Relaxed structures: HfS2

A uniaxial stress strained HfS2 along [1-100]. Positive strain is tensile. The atoms and the rest of the lattice relaxed, so that the only stress is the imposed one.

HfS2 (P-3m1), -2% uniaxial strain along [1-100], relaxed in PBE+D3(BJ):
{"group": "C2/m", "cell": {"a": 6.121, "b": 3.621, "c": 5.783, "beta": 90.44}, "sites": [["Hf", "2a", 0, 0, 0], ["S", "4i", 0.1665, 0.5, 0.254]]}

HfS2 (P-3m1), -2% uniaxial strain along [1-100], relaxed in r2SCAN+D3(BJ)-ATM:
{"group": "C2/m", "cell": {"a": 6.168, "b": 3.648, "c": 5.938, "beta": 90.49}, "sites": [["Hf", "2a", 0, 0, 0], ["S", "4i", 0.1668, 0.5, 0.2439]]}

HfS2 (P-3m1), -1% uniaxial strain along [1-100], relaxed in PBE+D3(BJ):
{"group": "C2/m", "cell": {"a": 6.184, "b": 3.613, "c": 5.776, "beta": 90.21}, "sites": [["Hf", "2a", 0, 0, 0], ["S", "4i", 0.1666, 0.5, 0.2533]]}

HfS2 (P-3m1), -1% uniaxial strain along [1-100], relaxed in r2SCAN+D3(BJ)-ATM:
{"group": "C2/m", "cell": {"a": 6.231, "b": 3.641, "c": 5.929, "beta": 90.22}, "sites": [["Hf", "2a", 0, 0, 0], ["S", "4i", 0.1667, 0.5, 0.2432]]}

HfS2 (P-3m1), +1% uniaxial strain along [1-100], relaxed in PBE+D3(BJ):
{"group": "C2/m", "cell": {"a": 6.308, "b": 3.6, "c": 5.758, "beta": 90.19}, "sites": [["Hf", "2a", 0, 0, 0], ["S", "4i", 0.1668, 0.5, 0.7483]]}

HfS2 (P-3m1), +1% uniaxial strain along [1-100], relaxed in r2SCAN+D3(BJ)-ATM:
{"group": "C2/m", "cell": {"a": 6.357, "b": 3.627, "c": 5.908, "beta": 90.18}, "sites": [["Hf", "2a", 0, 0, 0], ["S", "4i", 0.1668, 0.5, 0.7582]]}

HfS2 (P-3m1), +2% uniaxial strain along [1-100], relaxed in PBE+D3(BJ):
{"group": "C2/m", "cell": {"a": 6.371, "b": 3.594, "c": 5.748, "beta": 90.35}, "sites": [["Hf", "2a", 0, 0, 0], ["S", "4i", 0.1669, 0.5, 0.749]]}

HfS2 (P-3m1), +2% uniaxial strain along [1-100], relaxed in r2SCAN+D3(BJ)-ATM:
{"group": "C2/m", "cell": {"a": 6.419, "b": 3.622, "c": 5.896, "beta": 90.31}, "sites": [["Hf", "2a", 0, 0, 0], ["S", "4i", 0.1669, 0.5, 0.7589]]}

HfS2 (P-3m1), +2% uniaxial strain along [1-100], other dimensions held, relaxed in PBE+D3(BJ):
{"group": "C2/m", "cell": {"a": 6.371, "b": 3.606, "c": 5.758, "beta": 90.0}, "sites": [["Hf", "2a", 0, 0, 0], ["S", "4i", 0.168, 0.5, 0.2501]]}

HfS2 (P-3m1), +2% uniaxial strain along [1-100], other dimensions held, relaxed in r2SCAN+D3(BJ)-ATM:
{"group": "C2/m", "cell": {"a": 6.419, "b": 3.634, "c": 5.919, "beta": 90.0}, "sites": [["Hf", "2a", 0, 0, 0], ["S", "4i", 0.1679, 0.5, 0.2399]]}
